Relaxed structures: Pb2ZrTiO6

The Zr and Ti atoms of Pb2ZrTiO6 were arranged in different patterns on the sites that they share. All patterns used one cell of 20 atoms with 4 of these sites, and the atoms and the lattice relaxed.

Pb2ZrTiO6 (I4mm), relaxed in PBE:
{"group": "I4mm", "cell": {"a": 5.614, "c": 9.279}, "sites": [["O", "2a", 0, 0, 0.5189], ["O", "2a", 0, 0, 0.9962], ["O", "8c", 0.2438, 0.2438, 0.7587], ["Pb", "4b", 0, 0.5, 0.4249], ["Ti", "2a", 0, 0, 0.7088], ["Zr", "2a", 0, 0, 0.2014]]}

Pb2ZrTiO6 (P4mm), P4mm order with 67% unlike pairs, relaxed in PBE:
{"group": "P4mm", "cell": {"a": 5.658, "c": 4.481}, "sites": [["O", "1a", 0, 0, 0.0259], ["O", "1b", 0.5, 0.5, 0.9825], ["O", "4d", 0.2421, 0.2421, 0.5146], ["Pb", "2c", 0, 0.5, 0.8589], ["Ti", "1a", 0, 0, 0.4146], ["Zr", "1b", 0.5, 0.5, 0.4202]]}

Pb2ZrTiO6 (P4mm), P4mm order with 33% unlike pairs, relaxed in PBE:
{"group": "P4mm", "cell": {"a": 3.981, "c": 9.11}, "sites": [["O", "1a", 0, 0, 0.5094], ["O", "1a", 0, 0, 0.983], ["O", "2c", 0, 0.5, 0.231], ["O", "2c", 0, 0.5, 0.7516], ["Pb", "1b", 0.5, 0.5, 0.0585], ["Pb", "1b", 0.5, 0.5, 0.5857], ["Ti", "1a", 0, 0, 0.7913], ["Zr", "1a", 0, 0, 0.297]]}
